Relaxed structures: SnCl3Br

Hydrostatic pressure was applied to SnCl3Br. The atoms and the lattice relaxed at each pressure.

SnCl3Br (Pmn21), relaxed in HSE06+D3 (VASP):
{"group": "Pmn2_1", "cell": {"a": 8.086, "b": 6.926, "c": 6.576}, "sites": [["Br", "2a", 0, 0.1596, 0.8794], ["Cl", "2a", 0, 0.8147, 0.3494], ["Cl", "4b", 0.2299, 0.6697, 0.8827], ["Sn", "2a", 0, 0.8284, 0.0008]]}

SnCl3Br (Pmn21), relaxed in rVV10 (our DFT code):
{"group": "Pmn2_1", "cell": {"a": 7.629, "b": 6.618, "c": 6.259}, "sites": [["Br", "2a", 0, 0.1866, 0.8692], ["Cl", "2a", 0, 0.8138, 0.376], ["Cl", "4b", 0.2474, 0.663, 0.8738], ["Sn", "2a", 0, 0.8345, 0.0021]]}

SnCl3Br (Pmn21), relaxed in LDA (CP2K):
{"group": "Pmn2_1", "cell": {"a": 7.414, "b": 6.421, "c": 6.092}, "sites": [["Br", "2a", 0, 0.1874, 0.8704], ["Cl", "2a", 0, 0.8102, 0.377], ["Cl", "4b", 0.2481, 0.6616, 0.8723], ["Sn", "2a", 0, 0.8332, 0.0028]]}

SnCl3Br (Pmn21), at 1.5 GPa, relaxed in HSE06+D3 (VASP):
{"group": "Pmn2_1", "cell": {"a": 7.508, "b": 6.539, "c": 6.168}, "sites": [["Br", "2a", 0, 0.1794, 0.8699], ["Cl", "2a", 0, 0.8159, 0.3723], ["Cl", "4b", 0.2468, 0.6637, 0.8755], ["Sn", "2a", 0, 0.8314, 0.0016]]}

SnCl3Br (Pmn21), at 1.5 GPa, relaxed in rVV10 (our DFT code):
{"group": "Pmn2_1", "cell": {"a": 7.313, "b": 6.407, "c": 6.059}, "sites": [["Br", "2a", 0, 0.1979, 0.8631], ["Cl", "2a", 0, 0.817, 0.3892], ["Cl", "4b", 0.243, 0.3391, 0.3694], ["Sn", "2a", 0, 0.8374, 0.0039]]}

SnCl3Br (Pmn21), at 1.5 GPa, relaxed in r2SCAN+D3(BJ) (our DFT code):
{"group": "Pmn2_1", "cell": {"a": 7.352, "b": 6.433, "c": 6.06}, "sites": [["Br", "2a", 0, 0.1868, 0.8656], ["Cl", "2a", 0, 0.8175, 0.3819], ["Cl", "4b", 0.2477, 0.3384, 0.3722], ["Sn", "2a", 0, 0.8333, 0.0029]]}

SnCl3Br (Pmn21), at 1.5 GPa, relaxed in LDA (CP2K):
{"group": "Pmn2_1", "cell": {"a": 7.123, "b": 6.239, "c": 5.914}, "sites": [["Br", "2a", 0, 0.1985, 0.8639], ["Cl", "2a", 0, 0.8143, 0.3894], ["Cl", "4b", 0.2427, 0.3389, 0.3685], ["Sn", "2a", 0, 0.8372, 0.0047]]}

SnCl3Br (Pmn21), at 3 GPa, relaxed in HSE06+D3 (VASP):
{"group": "Pmn2_1", "cell": {"a": 7.254, "b": 6.361, "c": 5.992}, "sites": [["Br", "2a", 0, 0.1889, 0.8649], ["Cl", "2a", 0, 0.8182, 0.3836], ["Cl", "4b", 0.2456, 0.3386, 0.3719], ["Sn", "2a", 0, 0.8334, 0.0028]]}

SnCl3Br (Pmn21), at 3 GPa, relaxed in rVV10 (our DFT code):
{"group": "Pmn2_1", "cell": {"a": 7.146, "b": 6.276, "c": 5.945}, "sites": [["Br", "2a", 0, 0.2048, 0.8595], ["Cl", "2a", 0, 0.819, 0.3973], ["Cl", "4b", 0.2381, 0.3398, 0.3663], ["Sn", "2a", 0, 0.8394, 0.0056]]}

SnCl3Br (Pmn21), at 3 GPa, relaxed in r2SCAN+D3(BJ) (our DFT code):
{"group": "Pmn2_1", "cell": {"a": 7.159, "b": 6.284, "c": 5.931}, "sites": [["Br", "2a", 0, 0.1948, 0.8619], ["Cl", "2a", 0, 0.8199, 0.3908], ["Cl", "4b", 0.2419, 0.3397, 0.3689], ["Sn", "2a", 0, 0.8351, 0.0044]]}

SnCl3Br (Pmn21), at 3 GPa, relaxed in LDA (CP2K):
{"group": "Pmn2_1", "cell": {"a": 6.969, "b": 6.12, "c": 5.81}, "sites": [["Br", "2a", 0, 0.2054, 0.8602], ["Cl", "2a", 0, 0.8163, 0.3972], ["Cl", "4b", 0.238, 0.339, 0.3655], ["Sn", "2a", 0, 0.8396, 0.0065]]}

SnCl3Br (Pmn21), at 4.5 GPa, relaxed in HSE06+D3 (VASP):
{"group": "Pmn2_1", "cell": {"a": 7.095, "b": 6.233, "c": 5.877}, "sites": [["Br", "2a", 0, 0.1957, 0.8617], ["Cl", "2a", 0, 0.82, 0.3913], ["Cl", "4b", 0.2407, 0.3401, 0.3691], ["Sn", "2a", 0, 0.8347, 0.0038]]}

SnCl3Br (Pmn21), at 4.5 GPa, relaxed in rVV10 (our DFT code):
{"group": "Pmn2_1", "cell": {"a": 7.029, "b": 6.176, "c": 5.865}, "sites": [["Br", "2a", 0, 0.2099, 0.8568], ["Cl", "2a", 0, 0.8204, 0.4034], ["Cl", "4b", 0.2348, 0.3401, 0.3637], ["Sn", "2a", 0, 0.8409, 0.0074]]}

SnCl3Br (Pmn21), at 4.5 GPa, relaxed in r2SCAN+D3(BJ) (our DFT code):
{"group": "Pmn2_1", "cell": {"a": 7.029, "b": 6.175, "c": 5.842}, "sites": [["Br", "2a", 0, 0.2004, 0.8592], ["Cl", "2a", 0, 0.8216, 0.3973], ["Cl", "4b", 0.2381, 0.3404, 0.3662], ["Sn", "2a", 0, 0.8364, 0.0059]]}

SnCl3Br (Pmn21), at 4.5 GPa, relaxed in LDA (CP2K):
{"group": "Pmn2_1", "cell": {"a": 6.861, "b": 6.028, "c": 5.735}, "sites": [["Br", "2a", 0, 0.2105, 0.8574], ["Cl", "2a", 0, 0.8176, 0.4031], ["Cl", "4b", 0.2348, 0.3389, 0.3631], ["Sn", "2a", 0, 0.8413, 0.0083]]}
